Relaxed structures: Fe3NiN

In Fe3NiN, every Ni atom was replaced by Rh or Pd. Each began in the structure of Fe3NiN, and the atoms and the lattice relaxed within its symmetry.

Fe3NiN (Pm-3m), spin-polarized, relaxed in PBE (VASP):
{"group": "Pm-3m", "cell": {"a": 3.775}, "sites": [["Fe", "3c", 0, 0.5, 0.5], ["N", "1b", 0.5, 0.5, 0.5], ["Ni", "1a", 0, 0, 0]]}

Fe3NiN (Pm-3m), spin-polarized, relaxed in revTPSS (VASP):
{"group": "Pm-3m", "cell": {"a": 3.739}, "sites": [["Fe", "3c", 0, 0.5, 0.5], ["N", "1b", 0.5, 0.5, 0.5], ["Ni", "1a", 0, 0, 0]]}

Fe3RhN (Pm-3m), spin-polarized, relaxed in PBE (VASP):
{"group": "Pm-3m", "cell": {"a": 3.841}, "sites": [["Fe", "3c", 0, 0.5, 0.5], ["N", "1b", 0.5, 0.5, 0.5], ["Rh", "1a", 0, 0, 0]]}

Fe3RhN (Pm-3m), spin-polarized, relaxed in revTPSS (VASP):
{"group": "Pm-3m", "cell": {"a": 3.808}, "sites": [["Fe", "3c", 0, 0.5, 0.5], ["N", "1b", 0.5, 0.5, 0.5], ["Rh", "1a", 0, 0, 0]]}

Fe3PdN (Pm-3m), spin-polarized, relaxed in PBE (VASP):
{"group": "Pm-3m", "cell": {"a": 3.858}, "sites": [["Fe", "3c", 0, 0.5, 0.5], ["N", "1b", 0.5, 0.5, 0.5], ["Pd", "1a", 0, 0, 0]]}

Fe3PdN (Pm-3m), spin-polarized, relaxed in revTPSS (VASP):
{"group": "Pm-3m", "cell": {"a": 3.82}, "sites": [["Fe", "3c", 0, 0.5, 0.5], ["N", "1b", 0.5, 0.5, 0.5], ["Pd", "1a", 0, 0, 0]]}

Fe3PdN (Pm-3m), held on the lattice of Fe3NiN, spin-polarized, relaxed in PBE (VASP):
{"group": "Pm-3m", "cell": {"a": 3.775}, "sites": [["Fe", "3c", 0, 0.5, 0.5], ["N", "1b", 0.5, 0.5, 0.5], ["Pd", "1a", 0, 0, 0]]}

Fe3PdN (Pm-3m), held on the lattice of Fe3NiN, spin-polarized, relaxed in PBEsol (Quantum ESPRESSO):
{"group": "Pm-3m", "cell": {"a": 3.71}, "sites": [["Fe", "3c", 0, 0.5, 0.5], ["N", "1b", 0.5, 0.5, 0.5], ["Pd", "1a", 0, 0, 0]]}

Fe3PdN (Pm-3m), held on the lattice of Fe3NiN, spin-polarized, relaxed in revTPSS (VASP):
{"group": "Pm-3m", "cell": {"a": 3.738}, "sites": [["Fe", "3c", 0, 0.5, 0.5], ["N", "1b", 0.5, 0.5, 0.5], ["Pd", "1a", 0, 0, 0]]}
